Relaxed structures: CuC2N2S2

One point defect at a time was put into CuC2N2S2: S vacancy; Cu vacancy. The perfect cell has 28 atoms. Its lattice was held, and the atoms relaxed.

CuC2N2S2 (P-1), relaxed in PBE+D3(BJ) (VASP):
{"group": "P-1", "cell": {"a": 3.815, "b": 5.531, "c": 5.986, "alpha": 95.08, "beta": 95.47, "gamma": 109.96}, "sites": [["C", "2i", 0.2655, 0.4898, 0.7853], ["Cu", "1a", 0, 0, 0], ["N", "2i", 0.1028, 0.2795, 0.829], ["S", "2i", 0.4687, 0.7769, 0.7158]]}

CuC2N2S2 (P-1), relaxed in LDA (SIESTA):
{"group": "P-1", "cell": {"a": 3.638, "b": 5.399, "c": 5.762, "alpha": 95.73, "beta": 94.67, "gamma": 107.45}, "sites": [["C", "2i", 0.262, 0.4937, 0.7839], ["Cu", "1a", 0, 0, 0], ["N", "2i", 0.0999, 0.2782, 0.8295], ["S", "2i", 0.4538, 0.7875, 0.7118]]}

A neutral S vacancy in CuC2N2S2 (P-1), 28-atom cell, relaxed in PBE+D3(BJ) (VASP):
27
Lattice="5.5833 5.3674 -0.1467 -2.5847 4.1814 -6.0323 -1.5033 6.0927 5.7358" pbc="T T T"
C 1.323 7.043 -4.852
S 1.543 8.607 -4.479
S 1.123 11.31 -1.989
C -0.103 7.853 -1.949
S 3.132 6.206 -1.839
C 1.354 12.873 -1.6
C 3.424 7.751 -1.443
N 1.564 14.016 -1.381
N -0.176 8.84 -1.302
N 3.656 8.878 -1.158
N 1.76 3.684 -1.112
Cu -0.258 10.411 -0.332
Cu -4.019 10.228 -0.209
Cu 1.776 5.261 -0.119
Cu 3.571 10.305 0.024
N -1.913 6.725 0.628
N -0.39 11.996 0.654
N 1.674 6.853 0.84
N -0.013 1.587 1.035
C -1.857 7.855 0.956
C 1.832 7.992 1.104
C 0.129 2.743 1.226
S -1.758 9.434 1.342
S 0.251 4.34 1.521
S 1.976 9.554 1.526
S -0.146 7.071 4.014
C 0.062 8.632 4.396

A neutral Cu vacancy in CuC2N2S2 (P-1), 28-atom cell, relaxed in PBE+D3(BJ) (VASP):
{"group": "P-1", "cell": {"a": 7.746, "b": 7.782, "c": 8.502, "alpha": 94.54, "beta": 110.87, "gamma": 98.49}, "sites": [["C", "2i", 0.1313, 0.4271, 0.2143], ["C", "2i", 0.136, 0.931, 0.6947], ["C", "2i", 0.3573, 0.3174, 0.5318], ["C", "2i", 0.3623, 0.8228, 0.0211], ["Cu", "1g", 0, 0.5, 0.5], ["Cu", "2i", 0.4853, 0.2395, 0.2441], ["N", "2i", 0.0396, 0.9778, 0.7639], ["N", "2i", 0.0521, 0.4688, 0.3028], ["N", "2i", 0.4332, 0.2759, 0.4405], ["N", "2i", 0.4594, 0.7742, 0.9513], ["S", "2i", 0.2331, 0.3722, 0.0861], ["S", "2i", 0.2391, 0.8848, 0.1229], ["S", "2i", 0.2578, 0.8656, 0.5855], ["S", "2i", 0.2605, 0.375, 0.6632]]}

A neutral Cu vacancy in CuC2N2S2 (P-1), 28-atom cell, relaxed in LDA (CP2K):
{"group": "P-1", "cell": {"a": 7.472, "b": 7.639, "c": 8.418, "alpha": 111.71, "beta": 93.99, "gamma": 99.13}, "sites": [["C", "2i", 0.058, 0.885, 0.3347], ["C", "2i", 0.1689, 0.6315, 0.9755], ["C", "2i", 0.3212, 0.3601, 0.5314], ["C", "2i", 0.4071, 0.1142, 0.2081], ["Cu", "1f", 0.5, 0, 0.5], ["Cu", "2i", 0.2073, 0.4671, 0.2389], ["N", "2i", 0.0047, 0.9892, 0.2765], ["N", "2i", 0.225, 0.5559, 0.0631], ["N", "2i", 0.2751, 0.4352, 0.4403], ["N", "2i", 0.4602, 0.0412, 0.2987], ["S", "2i", 0.0996, 0.7383, 0.8573], ["S", "2i", 0.1314, 0.7577, 0.434], ["S", "2i", 0.3387, 0.2033, 0.0739], ["S", "2i", 0.3906, 0.2705, 0.6651]]}
